Relaxed structures: AgCrTiS4

In AgCrTiS4, one S atom in 16 (next to 1 Ag, 2 Cr and 1 Ti) was replaced by As or Te. All runs used one cell of 28 atoms, in which the atoms and the lattice relaxed.

As substituting for S (next to 1 Ag, 2 Cr and 1 Ti) in AgCrTiS4 (I212121), 1 in 16, spin-polarized, relaxed in PBEsol:
28
Lattice="-7.1142 0.0012 0.0129 0.0012 -7.298 0.0001 -0.0183 0 9.9534" pbc="T T T"
S -0.061 -3.485 0.116
S -0.051 -0.159 0.106
Ag -3.635 -5.462 1.232
S -1.497 -1.831 2.374
Cr -7.112 -7.274 2.484
S -1.611 -5.476 2.519
Cr -7.108 -3.679 2.493
As -5.528 -1.826 2.544
S -5.572 -5.478 2.634
Ag -3.414 -1.821 3.798
Ti -1.595 -5.477 4.844
S -7.037 -7.136 4.876
S -7.04 -3.812 4.883
S -3.495 -7.117 5.111
Ti -5.194 -5.472 5.076
S -3.495 -3.831 5.102
Ag -0.046 -1.823 6.224
S -2.056 -5.474 7.318
Cr -3.597 -7.296 7.48
S -5.15 -5.477 7.451
Cr -3.601 -3.656 7.471
S -5.137 -1.825 7.544
S -2.052 -1.827 7.529
Ag -0.097 -5.466 8.696
S -3.629 -3.47 9.852
Ti -5.482 -1.835 9.937
Ti -1.925 -1.802 9.925
S -3.64 -0.165 9.861

As substituting for S (next to 1 Ag, 2 Cr and 1 Ti) in AgCrTiS4 (I212121), 1 in 16, spin-polarized, relaxed in r2SCAN:
28
Lattice="-7.2063 0.0075 0.057 0.0077 -7.3878 -0.0082 -0.0799 0.0113 10.1896" pbc="T T T"
S -0.006 -3.523 0.125
S -7.174 -0.192 0.2
Ag -3.717 -5.547 1.259
S -1.561 -1.847 2.427
As -5.601 -1.82 2.541
Cr -0.025 -7.356 2.583
Cr -7.22 -3.703 2.624
S -5.655 -5.531 2.739
S -1.696 -5.529 2.656
Ag -3.499 -1.827 3.9
Ti -1.771 -5.55 4.994
S -7.237 -3.861 5.048
S -7.234 -7.184 5.059
S -3.65 -7.178 5.237
Ti -5.403 -5.498 5.166
S -3.642 -3.868 5.244
Ag -0.087 -1.844 6.369
S -2.079 -5.522 7.501
S -5.247 -5.534 7.583
Cr -3.646 -7.365 7.654
Cr -3.658 -3.692 7.664
S -5.236 -1.829 7.751
S -2.08 -1.835 7.769
Ag -0.08 -5.549 8.917
S -3.657 -3.498 10.093
Ti -5.515 -1.907 10.141
S -3.684 -0.177 10.091
Ti -1.911 -1.775 10.185

Te substituting for S (next to 1 Ag, 2 Cr and 1 Ti) in AgCrTiS4 (I212121), 1 in 16, spin-polarized, relaxed in PBEsol:
28
Lattice="-7.1206 -0.0001 0.0668 0 -7.31 -0.0001 -0.0939 0.0001 10.1115" pbc="T T T"
Ti -1.636 -1.823 0.049
S -7.054 -3.475 0.217
S -7.052 -0.178 0.216
Ag -3.819 -5.482 1.247
S -1.579 -1.828 2.429
Cr -0.141 -7.224 2.547
Cr -0.141 -3.741 2.548
Te -5.438 -1.828 2.526
S -1.775 -5.483 2.596
S -5.677 -5.483 2.762
Ag -3.302 -1.828 4.074
Ti -1.696 -5.482 4.927
S -7.139 -7.142 4.999
S -7.139 -3.823 4.999
Ti -5.277 -5.483 5.242
S -3.566 -7.105 5.266
S -3.566 -3.861 5.265
Ag -0.252 -1.828 6.272
S -2.117 -5.483 7.476
S -5.231 -1.828 7.527
Cr -3.667 -7.287 7.63
S -5.258 -5.483 7.604
Cr -3.668 -3.679 7.629
S -2.136 -1.828 7.737
Ag -0.173 -5.481 8.896
Ti -5.276 -1.83 9.83
S -3.614 -3.499 9.993
S -3.617 -0.156 9.994
